Relaxed structures: AgNCO

In AgNCO, one Ag atom in 8 was replaced by Fe or W. All runs used one cell of 32 atoms, in which the atoms and the lattice relaxed.

AgNCO (started in Cmcm), relaxed in LDA+U (SIESTA):
{"group": "P2_1/m", "cell": {"a": 3.356, "b": 5.745, "c": 5.718, "beta": 106.97}, "sites": [["Ag", "2a", 0, 0, 0], ["C", "2e", 0.1404, 0.25, 0.2814], ["N", "2e", 0.2508, 0.25, 0.5014], ["O", "2e", 0.3648, 0.25, 0.7287]]}

Fe substituting for Ag in AgNCO (Cmcm), 1 in 8, spin-polarized, relaxed in r2SCAN+rVV10 (our DFT code) (doubtful):
32
Lattice="5.4332 -5.3809 -0.1642 1.7641 5.5097 5.9117 -1.7934 -5.1705 5.6134" pbc="T T T"
Fe 0 0 0
C 5.438 -3.856 1.115
N 1.684 -2.496 1.214
O 1.681 -1.256 1.154
Ag 1.82 -5.276 2.725
Ag 0.063 0.008 2.888
Ag 3.599 0.064 2.874
C 1.957 -6.884 4.134
O 3.68 -3.821 4.108
N 3.577 -2.601 4.243
O 1.783 1.588 4.237
N -0.078 -2.705 4.444
C -0.023 -1.531 4.39
C 3.465 -1.439 4.376
N 1.765 2.822 4.417
O -0.138 -3.945 4.45
Ag 2.052 -5.264 5.591
Ag -0.015 0.17 5.763
Ag 3.351 0.223 5.77
N 3.639 -7.864 6.944
N 5.482 -2.337 6.917
O 5.542 -1.097 6.911
C 1.939 -3.603 6.985
C 5.427 -3.511 6.971
O 3.621 -6.63 7.124
N 1.827 -2.44 7.118
C 3.447 1.843 7.227
O 1.724 -1.221 7.253
Ag 5.341 -5.05 8.473
N 3.72 -2.546 10.147
O 3.723 -3.785 10.207
C -0.035 -1.186 10.246

Fe substituting for Ag in AgNCO (Cmcm), 1 in 8, spin-polarized, relaxed in rVV10 (our DFT code):
32
Lattice="5.7201 -5.3936 -0.1557 1.8727 5.5272 5.9713 -1.8985 -5.2043 5.6845" pbc="T T T"
Fe 0 0 0
N 1.778 -2.514 1.226
O 1.78 -1.261 1.162
Ag 1.911 -5.299 2.764
Ag 0.039 -0.003 2.89
Ag 3.796 0.067 2.908
C 2.049 -6.902 4.204
O 3.857 -3.878 4.18
N 3.77 -2.639 4.295
O 1.864 1.571 4.301
C -0.028 -1.536 4.428
C 3.673 -1.464 4.404
O -0.123 -3.974 4.524
N -0.075 -2.719 4.499
N 1.86 2.818 4.484
C 1.864 3.99 4.698
Ag 2.108 -5.271 5.679
Ag -0.013 0.161 5.828
Ag 3.586 0.2 5.821
C 3.83 -9.061 6.803
N 3.835 -7.889 7.016
N 5.769 -2.352 7.001
O 5.818 -1.096 6.976
C 2.022 -3.607 7.096
C 5.722 -3.535 7.072
O 3.831 -6.642 7.199
N 1.924 -2.431 7.206
O 1.837 -1.193 7.32
C 3.645 1.832 7.296
Ag 5.655 -5.067 8.61
O 3.915 -3.81 10.338
N 3.917 -2.557 10.274

Fe substituting for Ag in AgNCO (Cmcm), 1 in 8, spin-polarized, relaxed in LDA+U (SIESTA):
32
Lattice="5.0674 -5.38 -0.1988 1.6402 5.5428 5.8728 -1.6774 -5.1353 5.5177" pbc="T T T"
Fe 0 0 0
C 5.086 -3.896 1.131
N 1.547 -2.51 1.114
O 1.539 -1.255 1.079
Ag 1.695 -5.258 2.659
Ag 3.354 0.081 2.837
Ag 0.107 0.009 2.871
O 3.434 -3.764 4.011
C 1.831 -6.811 4.057
N 3.328 -2.54 4.181
O 1.68 1.618 4.21
C 3.201 -1.354 4.335
O -0.163 -3.915 4.411
N -0.089 -2.662 4.44
C -0.012 -1.464 4.355
N 1.643 2.865 4.357
Ag 1.944 -5.23 5.477
Ag -0.019 0.204 5.695
Ag 3.086 0.257 5.715
N 3.387 -7.838 6.835
C 5.042 -3.509 6.837
N 5.12 -2.311 6.751
O 5.193 -1.058 6.781
C 1.829 -3.619 6.856
O 3.351 -6.591 6.981
N 1.702 -2.432 7.011
C 3.2 1.839 7.135
O 1.596 -1.208 7.18
Ag 4.923 -4.982 8.321
O 3.491 -3.717 10.112
N 3.483 -2.462 10.078
C -0.056 -1.076 10.06
